Monoclinic Ti2Zr4N3 from first principles

This crystal was built from Ti2Nb4N3 (Cm; itself made from Nb2N by substitution) by replacing Nb by Zr.

Method
r2SCAN: meta-GGA DFT (our DFT code), gave the structure
PBEsol: plane-wave DFT (our DFT code), relaxed for itself

Computing times, on virtual CPUs of a shared AMD EPYC server
Method | k-points | One run
r2SCAN (our DFT code) | 7×7×6 | 63 s on 1 CPU
PBEsol (our DFT code) | 7×7×6 | 78 s on 1 CPU
LAK (VASP) | 7×7×6 | not given
HSE06 (our DFT code) | 7×7×6 | 1.7 min on 6 CPUs
One run is the wall time to compute the 9-atom cell from scratch, at fixed geometry with those k-points, plus any analysis of its bands, orbitals and charges, which differs between methods.

The resistivity is only the part that phonons cause in a perfect, ordered crystal, by the Boltzmann equation with harmonic phonons and no thermal expansion. In tests, half of 74 compounds measured 1.1 to 2 times r2SCAN's value, or 1.2 to 2.1 times PBEsol's, in part from their defects. A quarter measured more, carbides often several times as much, and a few about a third less than was computed. With a mean free path under about 3 nm a real metal's resistivity begins to saturate. That is left out, and may be why PBEsol puts titanium's and vanadium's about 25% high. Vanadium's is 60% high in r2SCAN, which makes its coupling too strong. The mean over directions is the inverse of the mean conductivity, and is near a polycrystal's value.

Structure
Monoclinic, Cm (No. 8), with a = 5.434 Å, b = 9.599 Å, c = 5.095 Å, β = 92.9°
N 4b (0.012, 0.334, 0.520), 2a (0.973, 0, 0.977)
Ti 4b (0.343, 0.323, 0.740)
Zr 2a (0.314, 0, 0.746), 2a (0.674, 0, 0.256), 4b (0.164, 0.168, 0.250)

Properties
Formation energy (eV/atom): r2SCAN gives −1.309, PBEsol gives −1.309
Volume per atom (Å³): r2SCAN gives 14.74, PBEsol gives 14.35
Resistivity from phonons at 300 K (mean over directions), in μΩ cm: PBEsol gives 117.6
Bulk modulus (GPa): PBEsol gives 187

It has no band gap in r2SCAN, and the states at the Fermi level are mainly Zr d and Ti d. It has none in HSE06 either.

Stability
At 0 K, r2SCAN finds no imaginary vibration in a supercell of 108 atoms.